Computed properties of CaHfPb2O6 (P4mm)

This crystal was derived from BaTiPb2O6 (P4mm; itself made from BaTiO3 by substitution) by replacing Ba by Ca, then replacing Ti by Hf.

r2SCAN: meta-GGA DFT (VASP), gave the structure
PBEsol: plane-wave DFT (VASP), relaxed for itself
MACE-MPA-0: machine-learned potential, relaxed for itself

Computing times, on virtual CPUs of a shared Intel Xeon server
Method | k-points | One run
r2SCAN (VASP) | 6×6×3 | not given
r2SCAN (GPAW) | 6×6×3 | 16 min on 8 CPUs
PBEsol (VASP) | 6×6×3 | not given
SCAN (VASP) | 6×6×3 | not given
HSE06 (VASP) | 4×4×2 | not given
G0W0@PBE (VASP) | 3×3×1 | not given
MACE-MPA-0 | n/a | under 1 s on 1 CPU
One run is the wall time to compute the 10-atom cell from scratch, at fixed geometry with those k-points, plus any analysis of its bands, orbitals and charges, which differs between methods.

A machine-learned potential finds that this structure, once disturbed, distorts and gains at least 73 meV per atom. Spin-orbit coupling is left out of the properties listed below, though the crystal holds Pb.

The crystal is tetragonal (P4mm). Its primitive cell in POSCAR format:
CaHfPb2O6
1.0
0 -4.1157 0
4.1157 0 0
0 0 8.6375
O Hf Ca Pb
6 1 1 2
Direct
0 0 0.237
0.5 0 0.9841
0 0.5 0.9841
0 0 0.756
0.5 0 0.4526
0 0.5 0.4526
0 0 0.0136
0.5 0.5 0.3026
0 0 0.512
0.5 0.5 0.8052

At 0 K, PBEsol finds it unstable, with imaginary vibration at the zone centre (down to 80i cm⁻¹).

Property | Method and value
Band gap (eV) | r2SCAN gives 1.39, PBEsol gives 1.05
Formation energy (eV/atom) | r2SCAN gives −2.319, PBEsol gives −2.161, MACE-MPA-0 gives −2.229
Volume per atom (Å³) | r2SCAN gives 14.63, PBEsol gives 14.55, MACE-MPA-0 gives 15.04
Harmonic-mean electron mass (m_e) | r2SCAN gives 0.277, PBEsol gives 0.277
Highest TO phonon at Γ (cm⁻¹) | PBEsol gives 724, MACE-MPA-0 gives 705

In r2SCAN the gap is indirect; the valence edge is mainly O p; the conduction edge is mainly Pb s and O p. The hybrid HSE06 in the program VASP disagrees on the band gap, giving 2.17 eV.